Crystal record: In2Au2SbAs2P (Pmm2)

This crystal was modelled from InAlSb2 (P-4m2; itself made from AlSb by substitution) by replacing 50% of the Sb by As in an ordered pattern, then making a 1 + 1 superlattice of Sb and P (100) planes ({100} on the underlying tetragonal axes), then replacing Al by Au.

Method
We optimised the atoms and lattice with plane-wave PBE in VASP, keeping the symmetry. For comparison we relaxed it with the machine-learned potential PET-OMat-S.

Computing times, on virtual CPUs of a shared server
Method | k-points | One run
PBE (VASP) | 9×6×4 | 4.1 min on 2 CPUs
TPSS (VASP) | 9×6×4 | 2.5 min on 6 CPUs
PET-OMat-S | n/a | under 1 s on 1 CPU
One run is the wall time to compute the 8-atom cell from scratch, at fixed geometry with those k-points, plus any analysis of its bands, orbitals and charges, which differs between methods.

The cell's proportions changed by 23% as it relaxed. The density of states is a broadened average over interpolated bands, and can be 20% or more from the value at the Fermi level itself. The formation energy's elemental references include orthorhombic P.

Structure
The crystal is orthorhombic (Pmm2). Its primitive cell in POSCAR format:
In2Au2SbAs2P
1.0
4.5123 0 0
0 5.2641 0
0 0 9.1535
Au In As P Sb
2 2 2 1 1
Direct
0 0.9318 0
0 0.0833 0.5
0.5 0.4945 0.2309
0.5 0.4945 0.7691
0 0.2048 0.2364
0 0.2048 0.7636
0.5 0.7815 0
0.5 0.8049 0.5

Properties
Method | Formation energy (eV/atom) | Volume per atom (Å³) | Bulk modulus (GPa) | Density of states at E_F (states/eV per atom)
PBE | 0.033 | 27.18 | n/a | 0.41
PET-OMat-S | 0.028 | 27.34 | 49 | n/a

It has no band gap in PBE.

Stability
At 0 K, PET-OMat-S finds no imaginary vibration in a supercell of 64 atoms. In PBE it is unstable against its elements.